Relaxed structures: TaNbMo2

Films of TaNbMo2 with (010) faces were cut to different thicknesses. Each has the bulk's composition, and bare surfaces. Indices refer to the conventional cell of the ordered crystal (Cmm2). The in-plane lattice was held at the bulk's, and all atoms relaxed.

TaNbMo2 (Cmm2), relaxed in r2SCAN:
{"group": "Cmm2", "cell": {"a": 3.202, "b": 4.629, "c": 9.027}, "sites": [["Mo", "2a", 0, 0, 0.4937], ["Mo", "2b", 0, 0.5, 0.257], ["Nb", "2a", 0, 0, 0.0074], ["Ta", "2b", 0, 0.5, 0.7418]]}

The (010) surface of TaNbMo2 (Cmm2), 4.6 Å film, relaxed in r2SCAN:
8
Lattice="3.2025 0 0 0 9.0262 0 0 0 15.2909" pbc="T T F"
Nb 1.601 0.027 6.443
Ta 0 6.789 6.499
Mo 0 2.17 6.673
Mo 1.601 4.553 6.693
Mo 1.601 2.17 8.618
Mo 0 4.553 8.598
Nb 0 0.027 8.847
Ta 1.601 6.789 8.792

The (010) surface of TaNbMo2 (Cmm2), 4.6 Å film, relaxed in PBEsol:
8
Lattice="3.1813 0 0 0 8.9846 0 0 0 15.2909" pbc="T T F"
Nb 1.591 0.021 6.473
Ta 0 6.751 6.509
Mo 0 2.18 6.68
Mo 1.591 4.524 6.694
Mo 1.591 2.18 8.611
Mo 0 4.524 8.597
Nb 0 0.021 8.818
Ta 1.591 6.751 8.781

The (010) surface of TaNbMo2 (Cmm2), 6.9 Å film, relaxed in r2SCAN:
12
Lattice="3.2025 0 0 0 9.0262 0 0 0 17.5817" pbc="T T F"
Nb 1.601 0.084 6.475
Ta 0 6.672 6.472
Mo 0 2.316 6.618
Mo 1.601 4.465 6.6
Nb 0 0.034 8.791
Mo 1.601 2.284 8.791
Mo 0 4.496 8.791
Ta 1.601 6.729 8.791
Mo 0 2.316 10.964
Mo 1.601 4.465 10.982
Nb 1.601 0.084 11.107
Ta 0 6.672 11.109

The (010) surface of TaNbMo2 (Cmm2), 6.9 Å film, relaxed in PBEsol:
12
Lattice="3.1813 0 0 0 8.9846 0 0 0 17.5817" pbc="T T F"
Nb 1.591 0.076 6.503
Ta 0 6.649 6.488
Mo 0 2.307 6.638
Mo 1.591 4.442 6.621
Nb 0 0.03 8.791
Mo 1.591 2.269 8.791
Mo 0 4.479 8.791
Ta 1.591 6.703 8.791
Mo 0 2.307 10.943
Mo 1.591 4.442 10.961
Nb 1.591 0.076 11.079
Ta 0 6.649 11.094

The (010) surface of TaNbMo2 (Cmm2), 9.2 Å film, relaxed in r2SCAN:
16
Lattice="3.2025 0 0 0 9.0262 0 0 0 19.8726" pbc="T T F"
Nb 1.601 0.095 6.471
Ta 0 6.662 6.463
Mo 0 2.311 6.621
Mo 1.601 4.469 6.598
Nb 0 0.041 8.766
Mo 1.601 2.298 8.791
Mo 0 4.482 8.786
Ta 1.601 6.72 8.76
Nb 1.601 0.041 11.106
Mo 0 2.298 11.081
Mo 1.601 4.482 11.087
Ta 0 6.72 11.113
Mo 1.601 2.311 13.251
Mo 0 4.469 13.274
Nb 0 0.095 13.401
Ta 1.601 6.662 13.41

The (010) surface of TaNbMo2 (Cmm2), 9.2 Å film, relaxed in PBEsol:
16
Lattice="3.1813 0 0 0 8.9846 0 0 0 19.8726" pbc="T T F"
Nb 1.591 0.093 6.509
Ta 0 6.639 6.491
Mo 1.591 4.446 6.631
Mo 0 2.297 6.65
Nb 0 0.039 8.776
Mo 1.591 2.283 8.802
Mo 0 4.463 8.795
Ta 1.591 6.694 8.769
Nb 1.591 0.039 11.096
Mo 0 2.283 11.071
Mo 1.591 4.463 11.078
Ta 0 6.694 11.104
Mo 1.591 2.297 13.222
Mo 0 4.446 13.241
Nb 0 0.093 13.364
Ta 1.591 6.639 13.382
